Relaxed structures: MoZn2Al

Shear strain was applied to MoZn2Al between [100] and [001]. The strain is the decrease of the right angle between them, in hundredths of a radian. Only the atoms relaxed in the strained cells.

MoZn2Al (P4/mmm), relaxed in LDA (VASP):
{"group": "P4/mmm", "cell": {"a": 3.719, "c": 3.966}, "sites": [["Al", "1c", 0.5, 0.5, 0], ["Mo", "1a", 0, 0, 0], ["Zn", "2e", 0, 0.5, 0.5]]}

MoZn2Al (P4/mmm), relaxed in r2SCAN+rVV10 (VASP):
{"group": "P4/mmm", "cell": {"a": 3.757, "c": 4.003}, "sites": [["Al", "1c", 0.5, 0.5, 0], ["Mo", "1a", 0, 0, 0], ["Zn", "2e", 0, 0.5, 0.5]]}

MoZn2Al (P4/mmm), relaxed in HISS (our DFT code):
{"group": "P4/mmm", "cell": {"a": 3.771, "c": 3.994}, "sites": [["Al", "1c", 0.5, 0.5, 0], ["Mo", "1a", 0, 0, 0], ["Zn", "2e", 0, 0.5, 0.5]]}

MoZn2Al (P4/mmm), +1.5% shear strain between [100] and [001], relaxed in r2SCAN (our DFT code):
{"group": "P2/m", "cell": {"a": 3.764, "b": 3.764, "c": 4.013, "beta": 90.86}, "sites": [["Al", "1e", 0.5, 0.5, 0], ["Mo", "1a", 0, 0, 0], ["Zn", "1f", 0, 0.5, 0.5], ["Zn", "1g", 0.5, 0, 0.5]]}

MoZn2Al (P4/mmm), +1.5% shear strain between [100] and [001], relaxed in PBEsol (our DFT code):
{"group": "P2/m", "cell": {"a": 3.747, "b": 3.747, "c": 3.999, "beta": 90.86}, "sites": [["Al", "1e", 0.5, 0.5, 0], ["Mo", "1a", 0, 0, 0], ["Zn", "1f", 0, 0.5, 0.5], ["Zn", "1g", 0.5, 0, 0.5]]}

MoZn2Al (P4/mmm), +1.5% shear strain between [100] and [001], relaxed in LDA (VASP):
{"group": "P2/m", "cell": {"a": 3.719, "b": 3.719, "c": 3.967, "beta": 90.86}, "sites": [["Al", "1e", 0.5, 0.5, 0], ["Mo", "1a", 0, 0, 0], ["Zn", "1f", 0, 0.5, 0.5], ["Zn", "1g", 0.5, 0, 0.5]]}

MoZn2Al (P4/mmm), +1.5% shear strain between [100] and [001], relaxed in r2SCAN+rVV10 (VASP):
{"group": "P2/m", "cell": {"a": 3.758, "b": 3.757, "c": 4.003, "beta": 90.86}, "sites": [["Al", "1e", 0.5, 0.5, 0], ["Mo", "1a", 0, 0, 0], ["Zn", "1f", 0, 0.5, 0.5], ["Zn", "1g", 0.5, 0, 0.5]]}

MoZn2Al (P4/mmm), +1.5% shear strain between [100] and [001], relaxed in OFR2 (VASP):
{"group": "P2/m", "cell": {"a": 3.749, "b": 3.749, "c": 4.0, "beta": 90.86}, "sites": [["Al", "1e", 0.5, 0.5, 0], ["Mo", "1a", 0, 0, 0], ["Zn", "1f", 0, 0.5, 0.5], ["Zn", "1g", 0.5, 0, 0.5]]}

MoZn2Al (P4/mmm), +1.5% shear strain between [100] and [001], relaxed in HISS (our DFT code):
{"group": "P2/m", "cell": {"a": 3.771, "b": 3.771, "c": 3.995, "beta": 90.86}, "sites": [["Al", "1e", 0.5, 0.5, 0], ["Mo", "1a", 0, 0, 0], ["Zn", "1f", 0, 0.5, 0.5], ["Zn", "1g", 0.5, 0, 0.5]]}

MoZn2Al (P4/mmm), +1.5% shear strain between [100] and [001], relaxed in HSE06 (our DFT code):
{"group": "P2/m", "cell": {"a": 3.766, "b": 3.766, "c": 4.051, "beta": 90.86}, "sites": [["Al", "1e", 0.5, 0.5, 0], ["Mo", "1a", 0, 0, 0], ["Zn", "1f", 0, 0.5, 0.5], ["Zn", "1g", 0.5, 0, 0.5]]}

MoZn2Al (P4/mmm), +3% shear strain between [100] and [001], relaxed in r2SCAN (our DFT code):
{"group": "P2/m", "cell": {"a": 3.764, "b": 3.764, "c": 4.014, "beta": 91.72}, "sites": [["Al", "1e", 0.5, 0.5, 0], ["Mo", "1a", 0, 0, 0], ["Zn", "1f", 0, 0.5, 0.5], ["Zn", "1g", 0.5, 0, 0.5]]}

MoZn2Al (P4/mmm), +3% shear strain between [100] and [001], relaxed in PBEsol (our DFT code):
{"group": "P2/m", "cell": {"a": 3.748, "b": 3.747, "c": 3.999, "beta": 91.72}, "sites": [["Al", "1e", 0.5, 0.5, 0], ["Mo", "1a", 0, 0, 0], ["Zn", "1f", 0, 0.5, 0.5], ["Zn", "1g", 0.5, 0, 0.5]]}

MoZn2Al (P4/mmm), +3% shear strain between [100] and [001], relaxed in LDA (VASP):
{"group": "P2/m", "cell": {"a": 3.72, "b": 3.719, "c": 3.967, "beta": 91.72}, "sites": [["Al", "1e", 0.5, 0.5, 0], ["Mo", "1a", 0, 0, 0], ["Zn", "1f", 0, 0.5, 0.5], ["Zn", "1g", 0.5, 0, 0.5]]}

MoZn2Al (P4/mmm), +3% shear strain between [100] and [001], relaxed in r2SCAN+rVV10 (VASP):
{"group": "P2/m", "cell": {"a": 3.758, "b": 3.757, "c": 4.003, "beta": 91.72}, "sites": [["Al", "1e", 0.5, 0.5, 0], ["Mo", "1a", 0, 0, 0], ["Zn", "1f", 0, 0.5, 0.5], ["Zn", "1g", 0.5, 0, 0.5]]}

MoZn2Al (P4/mmm), +3% shear strain between [100] and [001], relaxed in OFR2 (VASP):
{"group": "P2/m", "cell": {"a": 3.749, "b": 3.749, "c": 4.0, "beta": 91.72}, "sites": [["Al", "1e", 0.5, 0.5, 0], ["Mo", "1a", 0, 0, 0], ["Zn", "1f", 0, 0.5, 0.5], ["Zn", "1g", 0.5, 0, 0.5]]}

MoZn2Al (P4/mmm), +3% shear strain between [100] and [001], relaxed in HISS (our DFT code):
{"group": "P2/m", "cell": {"a": 3.771, "b": 3.771, "c": 3.995, "beta": 91.72}, "sites": [["Al", "1e", 0.5, 0.5, 0], ["Mo", "1a", 0, 0, 0], ["Zn", "1f", 0, 0.5, 0.5], ["Zn", "1g", 0.5, 0, 0.5]]}

MoZn2Al (P4/mmm), +3% shear strain between [100] and [001], relaxed in HSE06 (our DFT code):
{"group": "P2/m", "cell": {"a": 3.766, "b": 3.766, "c": 4.051, "beta": 91.72}, "sites": [["Al", "1e", 0.5, 0.5, 0], ["Mo", "1a", 0, 0, 0], ["Zn", "1f", 0, 0.5, 0.5], ["Zn", "1g", 0.5, 0, 0.5]]}

MoZn2Al (P4/mmm), +4.5% shear strain between [100] and [001], relaxed in r2SCAN (our DFT code):
{"group": "P2/m", "cell": {"a": 3.765, "b": 3.764, "c": 4.014, "beta": 92.58}, "sites": [["Al", "1e", 0.5, 0.5, 0], ["Mo", "1a", 0, 0, 0], ["Zn", "1f", 0, 0.5, 0.5], ["Zn", "1g", 0.5, 0, 0.5]]}

MoZn2Al (P4/mmm), +4.5% shear strain between [100] and [001], relaxed in PBEsol (our DFT code):
{"group": "P2/m", "cell": {"a": 3.748, "b": 3.747, "c": 4.0, "beta": 92.58}, "sites": [["Al", "1e", 0.5, 0.5, 0], ["Mo", "1a", 0, 0, 0], ["Zn", "1f", 0, 0.5, 0.5], ["Zn", "1g", 0.5, 0, 0.5]]}

MoZn2Al (P4/mmm), +4.5% shear strain between [100] and [001], relaxed in LDA (VASP):
{"group": "P2/m", "cell": {"a": 3.72, "b": 3.719, "c": 3.968, "beta": 92.58}, "sites": [["Al", "1e", 0.5, 0.5, 0], ["Mo", "1a", 0, 0, 0], ["Zn", "1f", 0, 0.5, 0.5], ["Zn", "1g", 0.5, 0, 0.5]]}

MoZn2Al (P4/mmm), +4.5% shear strain between [100] and [001], relaxed in r2SCAN+rVV10 (VASP):
{"group": "P2/m", "cell": {"a": 3.758, "b": 3.757, "c": 4.004, "beta": 92.58}, "sites": [["Al", "1e", 0.5, 0.5, 0], ["Mo", "1a", 0, 0, 0], ["Zn", "1f", 0, 0.5, 0.5], ["Zn", "1g", 0.5, 0, 0.5]]}

MoZn2Al (P4/mmm), +4.5% shear strain between [100] and [001], relaxed in OFR2 (VASP):
{"group": "P2/m", "cell": {"a": 3.75, "b": 3.749, "c": 4.001, "beta": 92.58}, "sites": [["Al", "1e", 0.5, 0.5, 0], ["Mo", "1a", 0, 0, 0], ["Zn", "1f", 0, 0.5, 0.5], ["Zn", "1g", 0.5, 0, 0.5]]}

MoZn2Al (P4/mmm), +4.5% shear strain between [100] and [001], relaxed in HISS (our DFT code):
{"group": "P2/m", "cell": {"a": 3.772, "b": 3.771, "c": 3.996, "beta": 92.58}, "sites": [["Al", "1e", 0.5, 0.5, 0], ["Mo", "1a", 0, 0, 0], ["Zn", "1f", 0, 0.5, 0.5], ["Zn", "1g", 0.5, 0, 0.5]]}

MoZn2Al (P4/mmm), +4.5% shear strain between [100] and [001], relaxed in HSE06 (our DFT code):
{"group": "P2/m", "cell": {"a": 3.767, "b": 3.766, "c": 4.052, "beta": 92.58}, "sites": [["Al", "1e", 0.5, 0.5, 0], ["Mo", "1a", 0, 0, 0], ["Zn", "1f", 0, 0.5, 0.5], ["Zn", "1g", 0.5, 0, 0.5]]}
